Relaxed structures: ScHf2Nb

Biaxial strain was applied to ScHf2Nb in the (001) plane. Positive strain is tensile. Indices refer to the conventional cell of the ordered crystal (Pmm2). On the hexagonal axes of the simpler crystal in which Sc and Nb aren't told apart, (001) is of the type {10-10}. The atoms and the rest of the lattice relaxed, so that the only stress is the imposed one.

ScHf2Nb (Pmm2), -1% biaxial strain in the (001) plane, relaxed in PBEsol (GPAW):
{"group": "Pmm2", "cell": {"a": 3.048, "b": 4.879, "c": 5.536}, "sites": [["Hf", "1b", 0, 0.5, 0.6893], ["Hf", "1d", 0.5, 0.5, 0.1688], ["Nb", "1a", 0, 0, 0.987], ["Sc", "1c", 0.5, 0, 0.4883]]}

ScHf2Nb (Pmm2), -2% biaxial strain in the (001) plane, relaxed in PBEsol (GPAW):
{"group": "Pmm2", "cell": {"a": 3.017, "b": 4.83, "c": 5.59}, "sites": [["Hf", "1b", 0, 0.5, 0.6924], ["Hf", "1d", 0.5, 0.5, 0.1713], ["Nb", "1a", 0, 0, 0.9847], ["Sc", "1c", 0.5, 0, 0.485]]}

ScHf2Nb (Pmm2), -3% biaxial strain in the (001) plane, relaxed in PBEsol (GPAW):
{"group": "Pmm2", "cell": {"a": 2.987, "b": 4.78, "c": 5.642}, "sites": [["Hf", "1b", 0, 0.5, 0.6954], ["Hf", "1d", 0.5, 0.5, 0.1732], ["Nb", "1a", 0, 0, 0.9829], ["Sc", "1c", 0.5, 0, 0.4819]]}

ScHf2Nb (Pmm2), -3% biaxial strain in the (001) plane, other dimensions held, relaxed in PBEsol (GPAW):
{"group": "Pmm2", "cell": {"a": 2.987, "b": 4.78, "c": 5.48}, "sites": [["Hf", "1b", 0, 0.5, 0.6904], ["Hf", "1d", 0.5, 0.5, 0.1726], ["Nb", "1a", 0, 0, 0.9847], ["Sc", "1c", 0.5, 0, 0.4856]]}
